Monoclinic YScAl3N5 from first principles

YScAl3N5 was modelled from YSc4N5 (C2/m; itself made from ScN by substitution) by replacing 75% of the Sc by Al in an ordered pattern.

How was it computed?
Structure relaxed by PBEsol in the program VASP. Relaxed separately: the machine-learned potential PET-OMat-S.

Computing times, on virtual CPUs of a shared server
Method | k-points | One run
PBEsol (VASP) | 8×8×8 | 4.1 min on 2 CPUs
PET-OMat-S | n/a | under 1 s on 1 CPU
One run is the wall time to compute the 10-atom cell from scratch, at fixed geometry with those k-points, plus any analysis of its bands, orbitals and charges, which differs between methods.

Where are the atoms?
The crystal is monoclinic (Cm). Its primitive cell in POSCAR format:
YScAl3N5
1.0
0 -3.0343 0
-5.0402 1.5171 -0.048
-1.4363 1.5171 -6.6957
N Al Sc Y
5 3 1 1
Direct
0.3833 0.159 0.6077
0.9913 0.98 0.0027
0.6014 0.8356 0.3672
0.2157 0.6185 0.8129
0.7945 0.396 0.1931
0.1954 0.0959 0.295
0.813 0.9058 0.7203
0.3995 0.7058 0.0932
0.6037 0.2957 0.9117
0.002 0.5078 0.4963

Y has 6 N at 2.27 to 2.35 Å; Sc has 6 N at 2.10 to 2.33 Å; Al has 6 N at 2.00 to 2.52 Å.

What does the calculation predict?
Property | Method and value
Band gap (eV) | PBEsol gives 1.13
Formation energy (eV/atom) | PBEsol gives −1.460, PET-OMat-S gives −1.345
Volume per atom (Å³) | PBEsol gives 10.22, PET-OMat-S gives 10.46
Bulk modulus (GPa) | PET-OMat-S gives 183
Harmonic-mean electron mass (m_e) | PBEsol gives 0.372
Harmonic-mean hole mass (m_e) | PBEsol gives 0.50

In PBEsol the gap is indirect; the valence edge is mainly N p; the conduction edge is mainly Y d and Sc d.

What is known of its stability?
At 0 K, PET-OMat-S finds no imaginary vibration in a supercell of 80 atoms. Its PBEsol energy of mixing from YSc4N5 and YAl4N5 in the C2/m structure is +46 meV/atom.